Relaxed structures: In4GaAl2As7

One point defect at a time was put into In4GaAl2As7: Al vacancy (site 2 of 2); In interstitial; F interstitial. The perfect cell has 42 atoms. Its lattice was held, and the atoms relaxed.

In4GaAl2As7 (R3m), relaxed in r2SCAN+D3(BJ)-ATM:
{"group": "R3m", "cell": {"a": 4.169, "c": 71.761}, "sites": [["Al", "3a", 0, 0, 0.1815], ["Al", "3a", 0, 0, 0.8928], ["As", "3a", 0, 0, 0.1476], ["As", "3a", 0, 0, 0.2812], ["As", "3a", 0, 0, 0.4311], ["As", "3a", 0, 0, 0.5698], ["As", "3a", 0, 0, 0.7145], ["As", "3a", 0, 0, 0.8585], ["As", "3a", 0, 0, 0.998], ["Ga", "3a", 0, 0, 0.604], ["In", "3a", 0, 0, 0.0345], ["In", "3a", 0, 0, 0.3179], ["In", "3a", 0, 0, 0.4675], ["In", "3a", 0, 0, 0.751]]}

A neutral Al vacancy (site 2 of 2) in In4GaAl2As7 (R3m), 42-atom cell, spin-polarized, relaxed in r2SCAN:
41
Lattice="6.2774 3.6243 0 0 7.2486 0 -2.0925 1.2081 24.0197" pbc="T T T"
In 4.185 7.241 2.448
In 0.007 7.252 2.448
In 2.107 3.616 2.469
As 0 4.833 3.389
As 4.199 4.832 3.426
As 2.1 8.444 3.426
In 0.02 4.821 6.026
In 4.177 4.81 6.077
In 2.108 8.475 6.077
As 0.008 2.424 7.021
As 2.09 6.03 7.021
As 4.205 9.653 7.051
In 0.308 2.76 9.661
In 1.949 5.602 9.661
In 3.878 9.842 9.714
As 4.099 7.189 10.449
As 0.008 7.353 10.449
As 2.126 3.605 12.795
Al 4.184 7.23 12.878
Al 0.015 7.259 12.878
As 0.02 4.821 13.74
As 4.187 4.816 13.775
As 2.108 8.463 13.775
Al 0.013 4.825 16.225
Al 4.171 4.822 16.249
Al 2.095 8.474 16.249
As -0.006 2.415 16.965
As 2.09 6.046 16.965
As 4.195 9.659 16.97
Ga -0.001 2.416 19.455
Ga 2.092 6.041 19.455
Ga 4.191 9.661 19.456
As 2.095 3.623 20.206
As 0.002 7.248 20.213
As 4.187 7.247 20.213
In 2.095 3.623 22.867
In 0.004 7.243 22.87
In 4.192 7.248 22.87
As 0.007 4.829 23.838
As 4.189 4.831 23.825
As 2.096 8.454 23.825

A neutral Al vacancy (site 2 of 2) in In4GaAl2As7 (R3m), 42-atom cell, spin-polarized, relaxed in PBEsol:
41
Lattice="6.2638 3.6164 0 0 7.2328 0 -2.0879 1.2055 23.9392" pbc="T T T"
In 0.003 7.234 2.439
In 4.176 7.23 2.439
In 2.096 3.612 2.464
As -0.004 4.824 3.417
As 4.188 4.824 3.433
As 2.092 8.426 3.433
In 0.014 4.814 6.059
In 4.163 4.803 6.082
In 2.098 8.459 6.082
As 0.005 2.416 7.054
As 2.086 6.021 7.054
As 4.184 9.639 7.08
In 0.375 2.7 9.722
In 2.025 5.558 9.722
In 3.791 9.866 9.761
As 4.136 7.204 10.374
As 0.005 7.282 10.374
As 2.106 3.606 12.659
Al 0.009 7.237 12.808
Al 4.176 7.223 12.808
As 0.022 4.809 13.668
As 4.166 4.806 13.685
As 2.097 8.455 13.685
Al 0.015 4.813 16.147
Al 4.157 4.811 16.159
Al 2.088 8.46 16.159
As -0.011 2.408 16.89
As 2.085 6.038 16.89
As 4.185 9.638 16.894
Ga -0.003 2.41 19.374
Ga 2.088 6.03 19.374
Ga 4.18 9.641 19.375
As 2.088 3.616 20.124
As 0.001 7.232 20.134
As 4.177 7.232 20.134
In 2.087 3.617 22.772
In 0.002 7.227 22.778
In 4.182 7.233 22.778
As 4.178 4.82 23.747
As 2.09 8.437 23.747
As 0.004 4.819 23.764

A neutral Al vacancy (site 2 of 2) in In4GaAl2As7 (R3m), 42-atom cell, spin-polarized, relaxed in r2SCAN+D3(BJ)-ATM:
41
Lattice="6.254 3.6107 0 0 7.2215 0 -2.0847 1.2036 23.9202" pbc="T T T"
In 0.006 7.226 2.439
In 4.168 7.214 2.439
In 2.099 3.603 2.462
As -0.002 4.815 3.379
As 4.184 4.814 3.417
As 2.092 8.413 3.417
In 0.017 4.805 6.006
In 4.159 4.791 6.058
In 2.099 8.445 6.058
As 0.005 2.416 7
As 2.08 6.009 7
As 4.188 9.618 7.036
In 0.313 2.756 9.629
In 1.939 5.572 9.629
In 3.848 9.814 9.688
As 4.08 7.164 10.401
As 0.005 7.328 10.401
As 2.122 3.589 12.727
Al 0.017 7.231 12.823
Al 4.169 7.202 12.823
As 0.022 4.801 13.676
As 4.173 4.796 13.714
As 2.102 8.431 13.714
Al 0.014 4.806 16.153
Al 4.156 4.803 16.179
Al 2.088 8.442 16.179
As -0.006 2.405 16.89
As 2.084 6.024 16.89
As 4.181 9.622 16.895
Ga 0.001 2.406 19.371
Ga 2.086 6.018 19.371
Ga 4.177 9.624 19.373
As 2.089 3.608 20.117
As 0.004 7.22 20.125
As 4.172 7.219 20.125
In 2.088 3.609 22.769
In 0.005 7.215 22.773
In 4.177 7.221 22.773
As 0.008 4.81 23.741
As 4.174 4.813 23.726
As 2.089 8.422 23.726

A neutral In interstitial in In4GaAl2As7 (R3m), 42-atom cell, relaxed in r2SCAN:
43
Lattice="6.2774 3.6243 0 0 7.2486 0 -2.0925 1.2081 24.0197" pbc="T T T"
In 2.052 3.646 2.543
In -0.039 7.272 2.543
In 4.128 7.281 2.604
As 4.143 4.848 3.489
As -0.035 4.86 3.489
As 2.032 8.492 3.511
In 4.141 4.849 6.115
In -0.036 4.862 6.115
In 2.043 8.486 6.136
As -0.053 2.447 7.055
As 2.054 6.064 7.059
As 4.146 9.686 7.059
In -0.052 2.446 9.669
In 2.05 6.061 9.677
In 4.146 9.691 9.677
As 2.045 3.641 10.616
As -0.038 7.281 10.616
As 4.136 7.277 10.624
Al 2.044 3.639 13.048
Al -0.037 7.283 13.048
Al 4.137 7.276 13.056
As -0.042 4.869 13.753
As 4.132 4.85 13.753
As 2.054 8.479 13.82
Al 4.131 4.849 16.194
Al -0.042 4.871 16.194
Al 2.054 8.479 16.288
As -0.127 2.489 16.871
As 2.051 5.974 16.986
As 4.222 9.734 16.986
Ga 2.022 8.497 18.831
In -0.307 2.594 19.526
Ga 2.043 5.849 19.493
Ga 4.326 9.804 19.493
As 2.14 3.585 20.351
As 0.058 7.227 20.351
As 3.88 7.424 20.415
In 2.065 3.635 23.003
In -0.023 7.267 23.003
In 4.101 7.297 23.064
As -0.036 4.849 23.924
As 4.153 4.855 23.924
As 2.022 8.497 24.003

A neutral In interstitial in In4GaAl2As7 (R3m), 42-atom cell, relaxed in PBEsol:
43
Lattice="6.2638 3.6164 0 0 7.2328 0 -2.0879 1.2055 23.9392" pbc="T T T"
In 2.051 3.638 2.534
In -0.037 7.254 2.534
In 4.12 7.265 2.601
As -0.032 4.849 3.477
As 4.137 4.836 3.477
As 2.027 8.474 3.5
In 4.134 4.836 6.092
In -0.033 4.851 6.092
In 2.039 8.467 6.113
As -0.052 2.441 7.027
As 2.052 6.05 7.03
As 4.138 9.663 7.03
In -0.049 2.439 9.631
In 2.047 6.048 9.639
In 4.137 9.668 9.639
As 2.042 3.634 10.57
As -0.038 7.263 10.57
As 4.131 7.259 10.58
Al 2.041 3.637 13.002
Al -0.042 7.263 13.002
Al 4.137 7.255 13.011
As 4.125 4.839 13.707
As -0.04 4.857 13.707
As 2.05 8.46 13.738
Al 4.124 4.835 16.151
Al -0.037 4.86 16.151
Al 2.057 8.456 16.189
As -0.108 2.473 16.827
As 2.05 5.978 16.939
As 4.2 9.701 16.939
Ga 2.001 8.488 18.735
Ga 2.036 5.846 19.447
Ga 4.306 9.78 19.447
In -0.322 2.597 19.483
As 2.121 3.572 20.287
As 0.055 7.226 20.287
As 3.853 7.419 20.364
In 2.061 3.623 22.929
In -0.02 7.253 22.929
In 4.097 7.279 23
As -0.031 4.84 23.848
As 4.145 4.84 23.848
As 2.019 8.478 23.931

A neutral In interstitial in In4GaAl2As7 (R3m), 42-atom cell, relaxed in r2SCAN+D3(BJ)-ATM:
43
Lattice="6.254 3.6107 0 0 7.2215 0 -2.0847 1.2036 23.9202" pbc="T T T"
In 2.044 3.632 2.527
In -0.039 7.246 2.527
In 4.112 7.255 2.594
As -0.034 4.843 3.473
As 4.128 4.829 3.473
As 2.023 8.461 3.497
In -0.037 4.845 6.088
In 4.125 4.831 6.088
In 2.034 8.454 6.11
As -0.055 2.439 7.026
As 2.046 6.041 7.031
As 4.13 9.651 7.031
In -0.052 2.437 9.63
In 2.042 6.038 9.638
In 4.13 9.655 9.638
As 2.037 3.627 10.575
As 4.12 7.25 10.583
As -0.038 7.254 10.575
Al 2.037 3.625 12.999
Al 4.123 7.248 13.008
Al -0.036 7.256 12.999
As 4.117 4.832 13.696
As -0.041 4.851 13.696
As 2.047 8.447 13.765
Al 4.117 4.83 16.129
Al -0.04 4.852 16.129
Al 2.049 8.446 16.223
As -0.125 2.479 16.801
As 2.046 5.951 16.916
As 4.208 9.696 16.916
Ga 2.01 8.468 18.754
In -0.313 2.588 19.447
Ga 2.036 5.824 19.412
Ga 4.313 9.768 19.412
As 2.132 3.568 20.263
As 0.061 7.202 20.263
As 3.86 7.4 20.331
In 2.057 3.619 22.903
In -0.021 7.241 22.903
In 4.086 7.27 22.967
As -0.034 4.831 23.821
As 4.138 4.836 23.821
As 2.014 8.466 23.905

A neutral F interstitial in In4GaAl2As7 (R3m), 42-atom cell, relaxed in r2SCAN:
43
Lattice="6.2774 3.6243 0 0 7.2486 0 -2.0925 1.2081 24.0197" pbc="T T T"
In 2.112 3.638 2.497
In 0.008 7.242 2.452
In 4.186 7.259 2.451
As -0.001 4.832 3.428
As 4.207 4.845 3.428
As 2.092 8.456 3.421
In 2.061 8.438 6.047
In -0.036 4.814 6.055
In 4.163 4.818 6.052
As -0.028 2.396 7.017
As 2.061 6.02 7.003
As 4.147 9.648 7.01
In -0.068 2.369 9.64
In 2.023 6 9.623
In 4.108 9.628 9.635
As 2.012 3.59 10.598
As -0.071 7.194 10.596
As 4.113 7.207 10.585
Al 1.98 3.568 13.039
Al -0.105 7.178 13.038
Al 4.101 7.2 13.023
As 4.085 4.775 13.742
As 1.992 8.398 13.741
As -0.104 4.772 13.845
Al 4.163 4.707 16.187
Al 1.973 8.5 16.186
Al -0.482 4.554 16.281
As -0.124 2.214 17.019
As 3.947 9.658 17.019
As 2.806 6.452 17.183
F 0.663 5.217 17.333
Ga 0.041 2.435 19.489
Ga 2.242 6.127 19.55
Ga 4.222 9.69 19.489
As 2.142 3.677 20.214
As 0.07 7.265 20.214
As 4.303 7.316 20.345
In 2.13 3.658 22.865
In 0.048 7.265 22.864
In 4.265 7.295 22.972
As -2.046 1.221 23.842
As 2.127 8.491 23.842
As 0.078 4.878 23.897

A neutral F interstitial in In4GaAl2As7 (R3m), 42-atom cell, relaxed in PBEsol:
43
Lattice="6.2638 3.6164 0 0 7.2328 0 -2.0879 1.2055 23.9392" pbc="T T T"
In 0.005 7.223 2.439
In 4.172 7.242 2.439
In 2.107 3.63 2.495
As -0.006 4.82 3.417
As 4.2 4.835 3.418
As 2.084 8.436 3.411
In -0.043 4.8 6.034
In 4.151 4.805 6.032
In 2.051 8.416 6.026
As -0.031 2.389 6.995
As 2.051 6.002 6.974
As 4.133 9.625 6.986
In -0.076 2.361 9.609
In 2.01 5.982 9.585
In 4.092 9.602 9.602
As 4.093 7.185 10.542
As 2.002 3.579 10.555
As -0.078 7.175 10.553
Al 1.962 3.553 12.996
Al -0.119 7.154 12.994
Al 4.079 7.177 12.982
As 4.063 4.757 13.689
As 1.975 8.372 13.688
As -0.119 4.753 13.782
Al 4.157 4.688 16.134
Al 1.962 8.489 16.133
Al -0.479 4.546 16.218
As -0.128 2.218 16.982
As 3.944 9.63 16.982
As 2.849 6.467 17.147
F 0.746 5.253 17.173
Ga 0.042 2.432 19.447
Ga 4.215 9.669 19.448
Ga 2.243 6.117 19.507
As 2.138 3.671 20.149
As 0.073 7.249 20.148
As 4.297 7.302 20.291
In 2.127 3.653 22.785
In 0.051 7.249 22.785
In 4.263 7.283 22.904
As -2.038 1.217 23.763
As 0.085 4.872 23.827
As 2.123 8.475 23.763

A neutral F interstitial in In4GaAl2As7 (R3m), 42-atom cell, relaxed in r2SCAN+D3(BJ)-ATM:
43
Lattice="6.254 3.6107 0 0 7.2215 0 -2.0847 1.2036 23.9202" pbc="T T T"
In 0.011 7.216 2.435
In 4.174 7.233 2.435
In 2.107 3.626 2.483
As 0.001 4.817 3.413
As 4.195 4.829 3.41
As 2.088 8.426 3.404
In -0.029 4.8 6.031
In 4.154 4.804 6.024
In 2.06 8.409 6.019
As -0.021 2.391 6.989
As 2.061 6.001 6.975
As 4.137 9.616 6.982
In -0.059 2.364 9.601
In 2.028 5.985 9.587
In 4.1 9.598 9.596
As 4.111 7.188 10.549
As 2.012 3.583 10.557
As -0.062 7.17 10.554
Al 1.983 3.565 12.989
Al -0.091 7.156 12.988
Al 4.104 7.184 12.982
As 4.082 4.763 13.677
As 1.996 8.375 13.677
As -0.083 4.766 13.815
Al 4.131 4.683 16.111
Al 1.952 8.458 16.111
Al -0.49 4.532 16.243
As -0.134 2.189 16.941
As 3.913 9.622 16.941
As 2.76 6.408 17.085
F 0.59 5.155 17.386
Ga 0.038 2.424 19.396
Ga 2.223 6.098 19.445
Ga 4.203 9.653 19.397
As 2.131 3.661 20.123
As 0.067 7.236 20.123
As 4.281 7.286 20.247
In 2.121 3.644 22.762
In 0.047 7.237 22.762
In 4.249 7.268 22.864
As -2.039 1.216 23.737
As 2.119 8.458 23.737
As 0.077 4.859 23.794
